Relaxed structures: Ag2CuIn

Films of Ag2CuIn with (100) faces were cut to different thicknesses. Each has the bulk's composition, and bare surfaces. The in-plane lattice was held at the bulk's, and all atoms relaxed.

The (100) surface of Ag2CuIn (I-4m2), 4.0 Å film, relaxed in PBEsol (GPAW):
8
Lattice="4.0479 0 0 0 8.0081 0 0 0 15.0238" pbc="T T F"
Ag 2.024 3.904 6.349
In 0 6.229 6.351
Ag 0 1.815 6.536
Cu 2.024 0.064 6.968
Cu 0 4.068 8.056
Ag 2.024 5.819 8.488
In 2.024 2.225 8.673
Ag 0 7.908 8.674

The (100) surface of Ag2CuIn (I-4m2), 6.1 Å film, relaxed in PBEsol (GPAW):
12
Lattice="4.0479 0 0 0 8.0081 0 0 0 17.0476" pbc="T T F"
In 0 6.077 6.331
Ag 0 1.944 6.546
Ag 2.024 4.012 6.526
Cu 2.024 7.994 6.739
In 2.024 2.058 8.524
Cu 0 4.076 8.524
Ag 2.024 5.945 8.524
Ag 0 7.927 8.524
Cu 2.024 7.994 10.308
Ag 0 1.944 10.502
Ag 2.024 4.012 10.522
In 0 6.077 10.716

The (100) surface of Ag2CuIn (I-4m2), 8.1 Å film, relaxed in PBEsol (GPAW):
16
Lattice="4.0479 0 0 0 8.0081 0 0 0 19.0714" pbc="T T F"
In 0 6.102 6.341
Ag 0 1.928 6.513
Ag 2.024 4.054 6.549
Cu 2.024 7.956 6.728
In 2.024 2.009 8.466
Cu 0 4.041 8.45
Ag 2.024 5.989 8.578
Ag 0 7.961 8.579
Ag 0 1.985 10.494
Ag 2.024 3.957 10.492
Cu 2.024 0.037 10.621
In 0 6.013 10.605
Cu 0 3.952 12.344
Ag 0 0.05 12.523
Ag 2.024 5.932 12.559
In 2.024 2.098 12.731
